Relaxed structures: SnGeSi6

In SnGeSi6, a fraction x of the Si atoms was replaced by Pb. Every composition used one cell of 8 atoms with 6 of these sites, and the atoms and the lattice relaxed.

SnGeSi6 (P-42m), relaxed in SCAN (VASP):
{"group": "P-42m", "cell": {"a": 5.598, "c": 5.608}, "sites": [["Ge", "1a", 0, 0, 0], ["Si", "2f", 0, 0.5, 0.5], ["Si", "4n", 0.241, 0.241, 0.7346], ["Sn", "1d", 0.5, 0.5, 0]]}

SnGePbSi5 (Cm), relaxed in PBEsol (VASP):
{"group": "Cm", "cell": {"a": 8.107, "b": 8.194, "c": 5.776, "beta": 90.37}, "sites": [["Ge", "2a", 0.0129, 0, 0.9846], ["Pb", "2a", 0.2584, 0.5, 0.2678], ["Si", "2a", 0.2423, 0, 0.2641], ["Si", "4b", 0.0007, 0.2409, 0.7365], ["Si", "4b", 0.2495, 0.2342, 0.5135], ["Sn", "2a", 0.4859, 0, 0.9835]]}

SnGePb3Si3 (Cm), relaxed in PBEsol (VASP):
{"group": "Cm", "cell": {"a": 8.753, "b": 8.622, "c": 6.174, "beta": 90.58}, "sites": [["Ge", "2a", 0.0167, 0, 0.0131], ["Pb", "2a", 0.2606, 0.5, 0.2576], ["Pb", "4b", 0.0022, 0.2465, 0.7351], ["Si", "2a", 0.2381, 0, 0.2658], ["Si", "4b", 0.2499, 0.2335, 0.4842], ["Sn", "2a", 0.4803, 0, 0.025]]}

SnGePb3Si3 (Cm), relaxed in SCAN (VASP):
{"group": "Cm", "cell": {"a": 8.781, "b": 8.647, "c": 6.186, "beta": 90.57}, "sites": [["Ge", "2a", 0.0175, 0, 0.016], ["Pb", "2a", 0.2592, 0.5, 0.2543], ["Pb", "4b", 0.0015, 0.2449, 0.7373], ["Si", "2a", 0.2404, 0, 0.2673], ["Si", "4b", 0.2492, 0.2331, 0.4835], ["Sn", "2a", 0.4814, 0, 0.0208]]}

SnGePb5Si (P222), relaxed in PBEsol (VASP):
{"group": "P222", "cell": {"a": 6.487, "b": 6.508, "c": 6.617}, "sites": [["Ge", "1a", 0, 0, 0], ["Pb", "1f", 0.5, 0, 0.5], ["Pb", "4u", 0.2502, 0.2557, 0.2277], ["Si", "1e", 0.5, 0.5, 0], ["Sn", "1g", 0, 0.5, 0.5]]}

SnGePb6 (P-42m), unstable to distortion according to a learned potential, relaxed in PBEsol (VASP):
{"group": "P-42m", "cell": {"a": 6.682, "c": 6.785}, "sites": [["Ge", "1a", 0, 0, 0], ["Pb", "2f", 0, 0.5, 0.5], ["Pb", "4n", 0.2411, 0.2411, 0.7653], ["Sn", "1d", 0.5, 0.5, 0]]}

SnGePb6 (P-42m), unstable to distortion according to a learned potential, relaxed in SCAN (VASP):
{"group": "P-42m", "cell": {"a": 6.691, "c": 6.746}, "sites": [["Ge", "1a", 0, 0, 0], ["Pb", "2f", 0, 0.5, 0.5], ["Pb", "4n", 0.2417, 0.2417, 0.7641], ["Sn", "1d", 0.5, 0.5, 0]]}
